Orthorhombic LaScO3 from first principles

LaScO3 was modelled from GdScO3 (Pmm2; itself made from Gd2O3 by substitution) by replacing Gd by La.

Structure relaxed by PBE in the program VASP. Relaxed separately: the machine-learned potential MACE-MPA-0.

Computing times, on virtual CPUs of a shared server
Method | k-points | One run
PBE (VASP) | 8×7×5 | 1.7 min on 1 CPU
MS2 (VASP) | 8×7×5 | 5 min on 1 CPU
MACE-MPA-0 | n/a | under 1 s on 1 CPU
One run is the wall time to compute the 5-atom cell from scratch, at fixed geometry with those k-points, plus any analysis of its bands, orbitals and charges, which differs between methods.

A machine-learned potential finds that this structure, once disturbed, distorts and gains at least 188 meV per atom.

The crystal is orthorhombic (Pmm2). Its primitive cell in extended XYZ format, in Å:
5
Lattice="3.4664 0 0 0 4.0084 0 0 0 5.47" pbc="T T T"
O 0 0 0.13
O 1.733 2.004 5.062
O 0 0 2.924
Sc 1.733 0 4.329
La 0 2.004 1.23

La has 6 O at 2.29 to 2.62 Å; Sc has 6 O at 2.13 to 2.23 Å.

Method | Band gap (eV) | Formation energy (eV/atom) | Volume per atom (Å³) | Harmonic-mean electron mass (m_e)
PBE | 1.79 | −3.250 | 15.20 | 0.671
MACE-MPA-0 | n/a | −3.391 | 15.22 | n/a

In PBE the gap is direct; the valence edge is mainly O p.

A sample of this composition has been made, with a cell that fits Pnma (Nomura (n.d.)).

At 0 K, MACE-MPA-0 finds almost no stiffness against one strain.